La3Pd2 (R-3)

La3Pd2 was derived from La3Pt2 (R-3) by replacing Pt by Pd.

Method
Structure relaxed by r2SCAN in the program VASP. Also run on that structure: PBE (GPAW). Relaxed separately: PBEsol (VASP) and the machine-learned potential SevenNet-l3i5.

Computing times, on virtual CPUs of a shared server
Method | k-points | One run
r2SCAN (VASP) | 4×4×4 | not given
r2SCAN (GPAW) | 4×4×4 | 39 min on 8 CPUs
PBEsol (VASP) | 4×4×4 | not given
PBE (GPAW) | 4×4×4 | 24 min on 8 CPUs
rSCAN (VASP) | 4×4×4 | not given
SevenNet-l3i5 | n/a | under 1 s on 1 CPU
One run is the wall time to compute the 15-atom cell from scratch, at fixed geometry with those k-points, plus any analysis of its bands, orbitals and charges, which differs between methods.

The density of states is a broadened average over interpolated bands, and can be 20% or more from the value at the Fermi level itself.

Properties
Property | r2SCAN | PBEsol | SevenNet-l3i5 | PBE
Formation energy (eV/atom) | −0.687 | −0.610 | −0.674 | n/a
Volume per atom (Å³) | 28.15 | 26.74 | 28.32 | n/a
Bulk modulus (GPa) | n/a | n/a | 44 | n/a
Density of states within 0.4 eV of E_F (states/eV per atom) | 0.99 | 1.04 | n/a | 1.09

It has no band gap in r2SCAN.

Stability
At 0 K, SevenNet-l3i5 finds no imaginary vibration at the zone centre.

Structure
The crystal is trigonal (R-3). Its primitive cell in extended XYZ format, in Å:
15
Lattice="4.5892 2.6496 5.7881 -4.5892 2.6496 5.7881 0 -5.2992 5.7881" pbc="T T T"
La 0 0 0
La 0 0 13.844
La 0 0 3.52
La -1.263 -1.889 10.277
La 2.267 -0.149 10.277
La -1.005 2.038 10.277
La 1.263 1.889 7.087
La -2.267 0.149 7.087
La 1.005 -2.038 7.087
Pd -3.671 -0.154 9.868
Pd 1.969 -3.102 9.868
Pd 1.702 3.256 9.868
Pd 3.671 0.154 7.496
Pd -1.969 3.102 7.496
Pd -1.702 -3.256 7.496